Relaxed structures: BiIn3Se6

In BiIn3Se6, one Bi atom in 4 was replaced by Hf or Pb. All runs used one cell of 40 atoms, in which the atoms and the lattice relaxed.

BiIn3Se6 (P21/m), relaxed in r2SCAN+D3(BJ):
{"group": "P2_1/m", "cell": {"a": 11.152, "b": 4.032, "c": 13.144, "beta": 115.07}, "sites": [["Bi", "2e", 0.1838, 0.25, 0.0903], ["In", "2e", 0.0148, 0.75, 0.2884], ["In", "2e", 0.3497, 0.25, 0.4668], ["In", "2e", 0.3876, 0.75, 0.872], ["Se", "2e", 0.0624, 0.75, 0.9091], ["Se", "2e", 0.0993, 0.25, 0.435], ["Se", "2e", 0.2364, 0.75, 0.261], ["Se", "2e", 0.2367, 0.25, 0.7499], ["Se", "2e", 0.4202, 0.75, 0.0829], ["Se", "2e", 0.4572, 0.75, 0.6075]]}

BiIn3Se6 (P21/m), relaxed in rVV10:
{"group": "P2_1/m", "cell": {"a": 11.265, "b": 4.126, "c": 13.295, "beta": 114.39}, "sites": [["Bi", "2e", 0.1819, 0.25, 0.0901], ["In", "2e", 0.0144, 0.75, 0.2921], ["In", "2e", 0.3497, 0.25, 0.4735], ["In", "2e", 0.387, 0.75, 0.8714], ["Se", "2e", 0.0666, 0.75, 0.9092], ["Se", "2e", 0.0972, 0.25, 0.4404], ["Se", "2e", 0.2358, 0.75, 0.2619], ["Se", "2e", 0.2392, 0.25, 0.7449], ["Se", "2e", 0.4181, 0.75, 0.0833], ["Se", "2e", 0.4628, 0.75, 0.612]]}

BiIn3Se6 (P21/m), relaxed in r2SCAN+rVV10:
{"group": "P2_1/m", "cell": {"a": 11.153, "b": 4.033, "c": 13.129, "beta": 115.02}, "sites": [["Bi", "2e", 0.1841, 0.25, 0.0902], ["In", "2e", 0.0149, 0.75, 0.2883], ["In", "2e", 0.3497, 0.25, 0.4671], ["In", "2e", 0.3875, 0.75, 0.8718], ["Se", "2e", 0.0622, 0.75, 0.9087], ["Se", "2e", 0.0992, 0.25, 0.4353], ["Se", "2e", 0.2366, 0.25, 0.7496], ["Se", "2e", 0.2368, 0.75, 0.2611], ["Se", "2e", 0.4201, 0.75, 0.0831], ["Se", "2e", 0.4575, 0.75, 0.6079]]}

BiIn3Se6 (P21/m), relaxed in HSE06+D3(BJ):
{"group": "P2_1/m", "cell": {"a": 10.94, "b": 3.986, "c": 12.706, "beta": 114.1}, "sites": [["Bi", "2e", 0.1864, 0.25, 0.0896], ["In", "2e", 0.0126, 0.75, 0.2894], ["In", "2e", 0.3489, 0.25, 0.4713], ["In", "2e", 0.3892, 0.75, 0.8681], ["Se", "2e", 0.0616, 0.75, 0.9057], ["Se", "2e", 0.0972, 0.25, 0.4397], ["Se", "2e", 0.238, 0.75, 0.2624], ["Se", "2e", 0.24, 0.25, 0.7451], ["Se", "2e", 0.4166, 0.75, 0.0828], ["Se", "2e", 0.4609, 0.75, 0.6133]]}

Hf substituting for Bi in BiIn3Se6 (P21/m), 1 in 4, relaxed in r2SCAN+D3(BJ):
40
Lattice="0 8.1144 0 -5.4439 -4.0572 -9.6087 -13.0664 0 1.2062" pbc="T T T"
In -9.056 -3.064 -9.114
In -9.056 1.031 -9.114
Se -10.56 -1.017 -8.232
Se -10.515 3.041 -8.107
Se -17.162 -2.858 -7.824
Se -17.162 0.824 -7.824
Bi -5.611 3.041 -7.688
Hf -5.427 -1.017 -7.537
Se -7.391 -2.862 -7.058
Se -7.391 0.828 -7.058
Se -13.874 -1.017 -6.497
Se -14.114 3.041 -6.468
In -9.539 -1.017 -5.777
Se -4.351 0.724 -5.706
Se -4.351 5.357 -5.706
In -9.816 3.041 -5.605
In -14.818 0.93 -4.925
In -14.818 5.151 -4.925
Se -10.898 0.928 -4.483
Se -10.898 5.153 -4.483
Se -7.635 3.041 -4.055
Se -7.546 -1.017 -3.883
In -3.778 -1.017 -3.624
Se -14.377 3.041 -3.105
Se -14.263 -1.017 -2.949
In -8.804 1.02 -2.796
In -8.804 5.061 -2.796
In -3.272 3.041 -2.667
Se -4.638 0.954 -1.996
Se -4.638 5.128 -1.996
Se -11.041 3.041 -1.423
Se -11.009 7.098 -1.226
Bi -12.937 1.025 -0.679
Bi -12.937 5.057 -0.679
Se -1.568 3.041 -0.495
Se -1.586 7.098 -0.468
Se -7.911 1.094 -0.333
Se -7.911 4.987 -0.333
In -9.161 7.098 0.614
In -9.47 3.041 0.702

Hf substituting for Bi in BiIn3Se6 (P21/m), 1 in 4, relaxed in rVV10:
40
Lattice="0 8.301 0 -5.4195 -4.1505 -9.7238 -13.2069 0 1.3335" pbc="T T T"
In -9.124 -3.137 -9.188
In -9.124 1.057 -9.188
Se -10.681 -1.04 -8.29
Se -10.642 3.11 -8.184
Se -17.233 -2.925 -7.776
Se -17.233 0.845 -7.776
Bi -5.612 3.11 -7.781
Hf -5.42 -1.04 -7.647
Se -7.4 -2.932 -7.127
Se -7.4 0.852 -7.127
Se -13.868 -1.04 -6.464
Se -14.091 3.11 -6.437
Se -4.347 0.732 -5.778
Se -4.347 5.489 -5.778
In -9.796 -1.04 -5.744
In -9.973 3.11 -5.621
In -14.893 0.955 -4.889
In -14.893 5.266 -4.889
Se -11.049 0.983 -4.391
Se -11.049 5.238 -4.391
Se -7.674 3.11 -4.135
Se -7.621 -1.04 -3.99
In -3.77 -1.04 -3.635
Se -14.482 3.11 -3.009
Se -14.348 -1.04 -2.853
In -8.804 1.051 -2.783
In -8.804 5.17 -2.783
In -3.328 3.11 -2.719
Se -4.735 0.978 -2.017
Se -4.735 5.243 -2.017
Se -11.116 3.11 -1.347
Se -11.089 7.261 -1.159
Bi -13.05 1.051 -0.561
Bi -13.05 5.17 -0.561
Se -1.564 3.11 -0.486
Se -1.612 7.261 -0.503
Se -7.888 1.106 -0.272
Se -7.888 5.115 -0.272
In -9.206 7.261 0.705
In -9.472 3.11 0.779

Hf substituting for Bi in BiIn3Se6 (P21/m), 1 in 4, relaxed in r2SCAN+rVV10:
40
Lattice="0 8.1148 0 -5.4407 -4.0574 -9.615 -13.0493 0 1.2018" pbc="T T T"
In -9.05 -3.064 -9.122
In -9.05 1.031 -9.122
Se -10.557 -1.017 -8.241
Se -10.512 3.041 -8.115
Se -17.139 -2.858 -7.836
Se -17.139 0.824 -7.836
Bi -5.605 3.041 -7.692
Hf -5.423 -1.017 -7.543
Se -7.387 -2.863 -7.062
Se -7.387 0.829 -7.062
Se -13.851 -1.017 -6.505
Se -14.092 3.041 -6.475
In -9.533 -1.017 -5.784
Se -4.348 0.725 -5.709
Se -4.348 5.357 -5.709
In -9.804 3.041 -5.613
In -14.798 0.93 -4.933
In -14.798 5.152 -4.933
Se -10.892 0.929 -4.488
Se -10.892 5.152 -4.488
Se -7.624 3.041 -4.06
Se -7.536 -1.017 -3.889
In -3.774 -1.017 -3.624
Se -14.354 3.041 -3.11
Se -14.242 -1.017 -2.954
In -8.796 1.02 -2.799
In -8.796 5.061 -2.799
In -3.271 3.041 -2.673
Se -4.639 0.953 -1.999
Se -4.639 5.128 -1.999
Se -11.022 3.041 -1.432
Se -10.992 7.098 -1.235
Bi -12.922 1.025 -0.687
Bi -12.922 5.056 -0.687
Se -1.568 3.041 -0.492
Se -1.586 7.098 -0.469
Se -7.895 1.094 -0.335
Se -7.895 4.987 -0.335
In -9.149 7.098 0.612
In -9.458 3.041 0.7

Hf substituting for Bi in BiIn3Se6 (P21/m), 1 in 4, relaxed in HSE06+D3(BJ):
40
Lattice="0 8.0097 0 -5.2578 -4.0048 -9.5007 -12.6554 0 1.2129" pbc="T T T"
In -8.802 -3.031 -9.025
In -8.802 1.024 -9.025
Se -10.285 -1.004 -8.13
Se -10.266 3.001 -8.026
Se -16.547 -2.832 -7.73
Se -16.547 0.825 -7.73
Bi -5.403 3.001 -7.575
Hf -5.241 -1.003 -7.467
Se -7.176 -2.851 -6.967
Se -7.176 0.844 -6.967
Se -13.33 -1.003 -6.383
Se -13.576 3.001 -6.355
In -9.353 -1.003 -5.68
Se -4.199 0.735 -5.637
In -9.54 3.001 -5.551
Se -4.199 5.268 -5.637
In -14.276 0.918 -4.84
In -14.276 5.085 -4.84
Se -10.64 0.936 -4.389
Se -10.64 5.066 -4.389
Se -7.362 3.001 -4.032
Se -7.318 -1.003 -3.892
In -3.661 -1.004 -3.576
Se -13.856 3.001 -3.015
Se -13.76 -1.003 -2.866
In -8.523 1.017 -2.74
In -3.212 3.001 -2.685
In -8.523 4.986 -2.74
Se -4.559 0.939 -1.995
Se -4.559 5.064 -1.995
Se -10.646 3.001 -1.407
Se -10.627 7.006 -1.221
Bi -12.535 1.014 -0.669
Bi -12.535 4.989 -0.669
Se -1.531 3.001 -0.461
Se -1.546 7.006 -0.467
Se -7.583 1.078 -0.311
Se -7.583 4.925 -0.311
In -8.835 7.006 0.642
In -9.127 3.001 0.732

Pb substituting for Bi in BiIn3Se6 (P21/m), 1 in 4, relaxed in r2SCAN+D3(BJ):
40
Lattice="0 8.0468 0 -5.5201 -4.0234 -9.7556 -12.8893 0 1.0241" pbc="T T T"
In -9.203 -3.009 -9.352
In -9.203 0.997 -9.352
Se -10.659 3.018 -8.372
Se -10.641 -1.006 -8.344
Se -16.837 -3.062 -8.239
Se -16.837 1.05 -8.239
Bi -5.691 3.018 -7.869
Pb -5.599 -1.006 -7.726
Se -7.68 -3.064 -7.181
Se -7.68 1.052 -7.181
Se -13.86 -1.006 -6.672
Se -13.811 3.018 -6.679
In -9.64 -1.006 -5.871
In -9.491 3.018 -5.933
Se -4.258 1.039 -5.569
Se -4.258 4.996 -5.569
In -14.547 1.018 -5.057
In -14.547 5.018 -5.057
Se -10.835 1.045 -4.703
Se -10.835 4.99 -4.703
Se -7.56 -1.006 -4.087
Se -7.527 3.018 -3.998
In -3.839 -1.006 -3.691
In -3.799 3.018 -3.639
Se -14.133 -1.006 -3.155
Se -14.1 3.018 -3.146
In -8.812 0.996 -2.87
In -8.812 5.039 -2.87
Se -4.575 1 -2.068
Se -4.575 5.035 -2.068
Se -10.812 7.041 -1.619
Se -10.786 3.018 -1.529
Bi -12.753 1.027 -0.828
Bi -12.753 5.008 -0.828
Se -1.532 3.018 -0.482
Se -1.541 7.041 -0.508
Se -7.815 0.959 -0.398
Se -7.815 5.076 -0.398
In -9.183 3.018 0.591
In -9.355 7.041 0.632

Pb substituting for Bi in BiIn3Se6 (P21/m), 1 in 4, relaxed in rVV10:
40
Lattice="0 8.246 0 -5.5365 -4.123 -9.8918 -13.0279 0 1.0953" pbc="T T T"
In -9.286 -3.085 -9.47
In -9.286 1.023 -9.47
Se -10.778 -1.031 -8.454
Se -10.805 3.092 -8.491
Se -16.949 -3.137 -8.27
Se -16.949 1.075 -8.27
Bi -5.732 3.092 -7.983
Pb -5.636 -1.031 -7.839
Se -7.743 -3.145 -7.258
Se -7.743 1.084 -7.258
Se -13.887 -1.031 -6.706
Se -13.837 3.092 -6.715
In -9.619 3.092 -6.004
In -9.808 -1.031 -5.915
Se -4.29 1.067 -5.664
Se -4.29 5.118 -5.664
In -14.664 1.043 -5.083
In -14.664 5.141 -5.083
Se -10.946 1.082 -4.685
Se -10.946 5.103 -4.685
Se -7.596 -1.031 -4.177
Se -7.541 3.092 -4.072
In -3.881 -1.031 -3.73
In -3.843 3.092 -3.675
Se -14.259 -1.031 -3.122
Se -14.226 3.092 -3.113
In -8.805 1.023 -2.885
In -8.805 5.162 -2.885
Se -4.702 1.025 -2.095
Se -4.702 5.159 -2.095
Se -10.912 7.215 -1.614
Se -10.885 3.092 -1.525
Bi -12.867 1.05 -0.778
Bi -12.867 5.135 -0.778
Se -1.57 3.092 -0.514
Se -1.573 7.215 -0.546
Se -7.841 0.982 -0.348
Se -7.841 5.202 -0.348
In -9.269 3.092 0.648
In -9.445 7.215 0.691

Pb substituting for Bi in BiIn3Se6 (P21/m), 1 in 4, relaxed in r2SCAN+rVV10:
40
Lattice="0 8.0493 0 -5.5136 -4.0247 -9.7641 -12.8685 0 1.0218" pbc="T T T"
In -9.188 -3.009 -9.363
In -9.188 0.996 -9.363
Se -10.632 -1.006 -8.354
Se -10.648 3.018 -8.384
Se -16.81 -3.063 -8.251
Se -16.81 1.05 -8.251
Bi -5.682 3.018 -7.872
Pb -5.589 -1.006 -7.729
Se -7.673 -3.064 -7.183
Se -7.673 1.052 -7.183
Se -13.836 -1.006 -6.681
Se -13.786 3.018 -6.689
In -9.629 -1.006 -5.88
In -9.483 3.018 -5.941
Se -4.254 1.04 -5.576
Se -4.254 4.997 -5.576
In -14.52 1.018 -5.064
In -14.52 5.019 -5.064
Se -10.823 1.045 -4.706
Se -10.823 4.992 -4.706
Se -7.544 -1.006 -4.095
Se -7.51 3.018 -4.007
In -3.839 -1.006 -3.696
In -3.797 3.018 -3.642
Se -14.109 -1.006 -3.16
Se -14.075 3.018 -3.151
In -8.795 0.997 -2.874
In -8.795 5.04 -2.874
Se -4.573 1 -2.071
Se -4.573 5.037 -2.071
Se -10.793 7.043 -1.625
Se -10.768 3.018 -1.536
Bi -12.736 1.027 -0.834
Bi -12.736 5.01 -0.834
Se -1.535 3.018 -0.479
Se -1.543 7.043 -0.504
Se -7.797 0.961 -0.399
Se -7.797 5.076 -0.399
In -9.17 3.018 0.59
In -9.338 7.043 0.628
